Relaxed structures: Pt3Se4S2

In Pt3Se4S2, a fraction x of the Se atoms was replaced by Te. Every composition used one cell of 9 atoms with 4 of these sites, and the atoms and the lattice relaxed.

Pt3Se4S2 (R3), relaxed in PBEsol (VASP):
{"group": "R3", "cell": {"a": 6.4, "c": 14.523}, "sites": [["Pt", "9b", 0.005, 0.3338, 0.9979], ["S", "3a", 0, 0, 0.2511], ["S", "3a", 0, 0, 0.9186], ["Se", "3a", 0, 0, 0.576], ["Se", "9b", 0.0006, 0.6712, 0.7536]]}
